Relaxed structures: Cu2Ti3TeP6O24

In Cu2Ti3TeP6O24, a fraction x of the Cu atoms was replaced by Ag. Every composition used one cell of 36 atoms with 2 of these sites, and the atoms and the lattice relaxed.

CuAgTi3TeP6O24 (R3), unstable to distortion according to a learned potential, relaxed in PBEsol:
{"group": "R3", "cell": {"a": 8.661, "c": 21.651}, "sites": [["Ag", "3a", 0, 0, 0], ["Cu", "3a", 0, 0, 0.4961], ["O", "9b", 0.0075, 0.1831, 0.5877], ["O", "9b", 0.0208, 0.8395, 0.4178], ["O", "9b", 0.0463, 0.2203, 0.1932], ["O", "9b", 0.0484, 0.2017, 0.9124], ["O", "9b", 0.151, 0.4773, 0.9751], ["O", "9b", 0.1626, 0.7205, 0.7466], ["O", "9b", 0.1709, 0.7032, 0.4753], ["O", "9b", 0.1733, 0.7032, 0.3586], ["P", "9b", 0.0014, 0.2938, 0.2517], ["P", "9b", 0.0641, 0.6864, 0.4163], ["Te", "3a", 0, 0, 0.1433], ["Ti", "3a", 0, 0, 0.357], ["Ti", "3a", 0, 0, 0.643], ["Ti", "3a", 0, 0, 0.8565]]}
